Relaxed structures: NiMnSb

A uniaxial stress strained NiMnSb along [001]. Positive strain is tensile. The atoms and the rest of the lattice relaxed, so that the only stress is the imposed one.

NiMnSb (F-43m), -1.2% uniaxial strain along [001], spin-polarized, relaxed in PBEsol (GPAW):
{"group": "I-4m2", "cell": {"a": 4.129, "c": 5.746}, "sites": [["Mn", "2c", 0, 0.5, 0.25], ["Ni", "2a", 0, 0, 0], ["Sb", "2d", 0, 0.5, 0.75]]}

NiMnSb (F-43m), -1.2% uniaxial strain along [001], spin-polarized, relaxed in PBE (VASP):
{"group": "I-4m2", "cell": {"a": 4.195, "c": 5.838}, "sites": [["Mn", "2c", 0, 0.5, 0.25], ["Ni", "2a", 0, 0, 0], ["Sb", "2d", 0, 0.5, 0.75]]}

NiMnSb (F-43m), +1.2% uniaxial strain along [001], spin-polarized, relaxed in PBEsol (GPAW):
{"group": "I-4m2", "cell": {"a": 4.096, "c": 5.886}, "sites": [["Mn", "2c", 0, 0.5, 0.25], ["Ni", "2a", 0, 0, 0], ["Sb", "2d", 0, 0.5, 0.75]]}

NiMnSb (F-43m), +1.2% uniaxial strain along [001], spin-polarized, relaxed in PBE (VASP):
{"group": "I-4m2", "cell": {"a": 4.162, "c": 5.979}, "sites": [["Mn", "2c", 0, 0.5, 0.25], ["Ni", "2a", 0, 0, 0], ["Sb", "2d", 0, 0.5, 0.75]]}

NiMnSb (F-43m), +2.4% uniaxial strain along [001], spin-polarized, relaxed in PBEsol (GPAW):
{"group": "I-4m2", "cell": {"a": 4.08, "c": 5.955}, "sites": [["Mn", "2c", 0, 0.5, 0.25], ["Ni", "2a", 0, 0, 0], ["Sb", "2d", 0, 0.5, 0.75]]}

NiMnSb (F-43m), +2.4% uniaxial strain along [001], spin-polarized, relaxed in PBE (VASP):
{"group": "I-4m2", "cell": {"a": 4.146, "c": 6.05}, "sites": [["Mn", "2c", 0, 0.5, 0.25], ["Ni", "2a", 0, 0, 0], ["Sb", "2d", 0, 0.5, 0.75]]}

NiMnSb (F-43m), +2.4% uniaxial strain along [001], other dimensions held, spin-polarized, relaxed in PBEsol (GPAW):
{"group": "I-4m2", "cell": {"a": 4.112, "c": 5.955}, "sites": [["Mn", "2c", 0, 0.5, 0.25], ["Ni", "2a", 0, 0, 0], ["Sb", "2d", 0, 0.5, 0.75]]}

NiMnSb (F-43m), +2.4% uniaxial strain along [001], other dimensions held, spin-polarized, relaxed in PBE (VASP):
{"group": "I-4m2", "cell": {"a": 4.178, "c": 6.05}, "sites": [["Mn", "2c", 0, 0.5, 0.25], ["Ni", "2a", 0, 0, 0], ["Sb", "2d", 0, 0.5, 0.75]]}
